Hexagonal Sr9Te2SeC9 from first principles

This crystal was built from Ca3SeC3 (P-6m2) by replacing 66.7% of the Se by Te in an ordered pattern, then replacing Ca by Sr.

The geometry is from r2SCAN (VASP, 520 eV cutoff) under symmetry constraints. Single-point runs followed with the hybrid HSE06 (VASP). Values from PBEsol (VASP) follow a separate relaxation.

Computing times, on virtual CPUs of a shared AMD EPYC server
Method | k-points | One run
r2SCAN (VASP) | 4×4×3 | 4.8 min on 8 CPUs
PBEsol (VASP) | 4×4×3 | 3 min on 2 CPUs
SCAN+rVV10 (VASP) | 4×4×3 | 30 min on 2 CPUs
rSCAN (VASP) | 4×4×3 | 13 min on 2 CPUs
HSE06 (VASP) | 2×2×2 | 7.5 min on 12 CPUs
One run is the wall time to compute the 21-atom cell from scratch, at fixed geometry with those k-points, plus any analysis of its bands, orbitals and charges, which differs between methods.

Spin-orbit coupling is left out of the properties listed below, though the crystal holds Te. The formation energy's elemental references include diamond-cubic C.

The crystal is hexagonal (P-62m). Its primitive cell in extended XYZ format, in Å:
21
Lattice="0 7.6368 0 -6.6137 -3.8184 0 0 0 9.914" pbc="T T T"
C -4.398 5.085 0
C -2.205 1.285 0
C -0.011 5.085 0
C -4.391 5.081 1.336
C -2.205 1.294 1.336
C -0.018 5.081 1.336
C -4.391 5.081 8.578
C -2.205 1.294 8.578
C -0.018 5.081 8.578
Sr 0 0 0
Sr -4.409 0 0
Sr -2.205 3.818 0
Sr -0.078 2.591 2.94
Sr -4.331 2.591 2.94
Sr -2.205 6.274 2.94
Sr -0.078 2.591 6.974
Sr -4.331 2.591 6.974
Sr -2.205 6.274 6.974
Te 0 0 4.957
Te -4.409 0 4.957
Se -2.205 3.818 4.957

At 0 K, the machine-learned potential SevenNet-l3i5 finds no imaginary vibration at the zone centre.

Band gap (eV): r2SCAN gives 1.37, HSE06 gives 1.80, PBEsol gives 1.00
Formation energy (eV/atom): r2SCAN gives −0.703, PBEsol gives −0.472
Volume per atom (Å³): r2SCAN gives 23.84, PBEsol gives 23.08
Harmonic-mean electron mass (m_e): r2SCAN gives 1.240, PBEsol gives 1.243

In r2SCAN the gap is indirect; the valence edge is mainly C p; the conduction edge is mainly Sr d.